Relaxed structures: Ca2MgTe3

In Ca2MgTe3, every Mg atom was replaced by Zn or Cd. Each began in the structure of Ca2MgTe3, and the atoms and the lattice relaxed within its symmetry.

Ca2MgTe3 (P-3m1), relaxed in r2SCAN+D4 (our DFT code):
{"group": "P-3m1", "cell": {"a": 4.386, "c": 10.787}, "sites": [["Ca", "2d", "1/3", "2/3", 0.3269], ["Mg", "1a", 0, 0, 0], ["Te", "1b", 0, 0, 0.5], ["Te", "2d", "1/3", "2/3", 0.8491]]}

Ca2ZnTe3 (P-3m1), unstable to distortion according to a learned potential, relaxed in PBEsol (our DFT code):
{"group": "P-3m1", "cell": {"a": 4.287, "c": 10.672}, "sites": [["Ca", "2d", "1/3", "2/3", 0.3245], ["Te", "1b", 0, 0, 0.5], ["Te", "2d", "1/3", "2/3", 0.8577], ["Zn", "1a", 0, 0, 0]]}

Ca2ZnTe3 (P-3m1), unstable to distortion according to a learned potential, relaxed in LDA (GPAW):
{"group": "P-3m1", "cell": {"a": 4.231, "c": 10.559}, "sites": [["Ca", "2d", "1/3", "2/3", 0.3243], ["Te", "1b", 0, 0, 0.5], ["Te", "2d", "1/3", "2/3", 0.858], ["Zn", "1a", 0, 0, 0]]}

Ca2ZnTe3 (P-3m1), unstable to distortion according to a learned potential, relaxed in r2SCAN+D4 (our DFT code):
{"group": "P-3m1", "cell": {"a": 4.329, "c": 10.739}, "sites": [["Ca", "2d", "1/3", "2/3", 0.3245], ["Te", "1b", 0, 0, 0.5], ["Te", "2d", "1/3", "2/3", 0.8565], ["Zn", "1a", 0, 0, 0]]}

Ca2ZnTe3 (P-3m1), unstable to distortion according to a learned potential, relaxed in SCAN+rVV10 (VASP):
{"group": "P-3m1", "cell": {"a": 4.336, "c": 10.75}, "sites": [["Ca", "2d", "1/3", "2/3", 0.3236], ["Te", "1b", 0, 0, 0.5], ["Te", "2d", "1/3", "2/3", 0.8578], ["Zn", "1a", 0, 0, 0]]}

Ca2CdTe3 (P-3m1), relaxed in PBEsol (our DFT code):
{"group": "P-3m1", "cell": {"a": 4.392, "c": 10.728}, "sites": [["Ca", "2d", "1/3", "2/3", 0.3288], ["Cd", "1a", 0, 0, 0], ["Te", "1b", 0, 0, 0.5], ["Te", "2d", "1/3", "2/3", 0.846]]}

Ca2CdTe3 (P-3m1), relaxed in LDA (GPAW):
{"group": "P-3m1", "cell": {"a": 4.336, "c": 10.601}, "sites": [["Ca", "2d", "1/3", "2/3", 0.3287], ["Cd", "1a", 0, 0, 0], ["Te", "1b", 0, 0, 0.5], ["Te", "2d", "1/3", "2/3", 0.8465]]}

Ca2CdTe3 (P-3m1), relaxed in r2SCAN+D4 (our DFT code):
{"group": "P-3m1", "cell": {"a": 4.431, "c": 10.821}, "sites": [["Ca", "2d", "1/3", "2/3", 0.3289], ["Cd", "1a", 0, 0, 0], ["Te", "1b", 0, 0, 0.5], ["Te", "2d", "1/3", "2/3", 0.845]]}

Ca2CdTe3 (P-3m1), relaxed in SCAN+rVV10 (VASP):
{"group": "P-3m1", "cell": {"a": 4.435, "c": 10.833}, "sites": [["Ca", "2d", "1/3", "2/3", 0.3287], ["Cd", "1a", 0, 0, 0], ["Te", "1b", 0, 0, 0.5], ["Te", "2d", "1/3", "2/3", 0.8458]]}

Ca2CdTe3 (P-3m1), held on the lattice of Ca2MgTe3, relaxed in r2SCAN (our DFT code):
{"group": "P-3m1", "cell": {"a": 4.406, "c": 10.834}, "sites": [["Ca", "2d", "1/3", "2/3", 0.329], ["Cd", "1a", 0, 0, 0], ["Te", "1b", 0, 0, 0.5], ["Te", "2d", "1/3", "2/3", 0.8449]]}

Ca2CdTe3 (P-3m1), held on the lattice of Ca2MgTe3, relaxed in PBEsol (our DFT code):
{"group": "P-3m1", "cell": {"a": 4.355, "c": 10.705}, "sites": [["Ca", "2d", "1/3", "2/3", 0.3289], ["Cd", "1a", 0, 0, 0], ["Te", "1b", 0, 0, 0.5], ["Te", "2d", "1/3", "2/3", 0.8459]]}

Ca2CdTe3 (P-3m1), held on the lattice of Ca2MgTe3, relaxed in LDA (GPAW):
{"group": "P-3m1", "cell": {"a": 4.305, "c": 10.584}, "sites": [["Ca", "2d", "1/3", "2/3", 0.3287], ["Cd", "1a", 0, 0, 0], ["Te", "1b", 0, 0, 0.5], ["Te", "2d", "1/3", "2/3", 0.8463]]}

Ca2CdTe3 (P-3m1), held on the lattice of Ca2MgTe3, relaxed in r2SCAN+D4 (our DFT code):
{"group": "P-3m1", "cell": {"a": 4.386, "c": 10.787}, "sites": [["Ca", "2d", "1/3", "2/3", 0.329], ["Cd", "1a", 0, 0, 0], ["Te", "1b", 0, 0, 0.5], ["Te", "2d", "1/3", "2/3", 0.8448]]}

Ca2CdTe3 (P-3m1), held on the lattice of Ca2MgTe3, relaxed in SCAN+rVV10 (VASP):
{"group": "P-3m1", "cell": {"a": 4.391, "c": 10.808}, "sites": [["Ca", "2d", "1/3", "2/3", 0.3285], ["Cd", "1a", 0, 0, 0], ["Te", "1b", 0, 0, 0.5], ["Te", "2d", "1/3", "2/3", 0.8458]]}
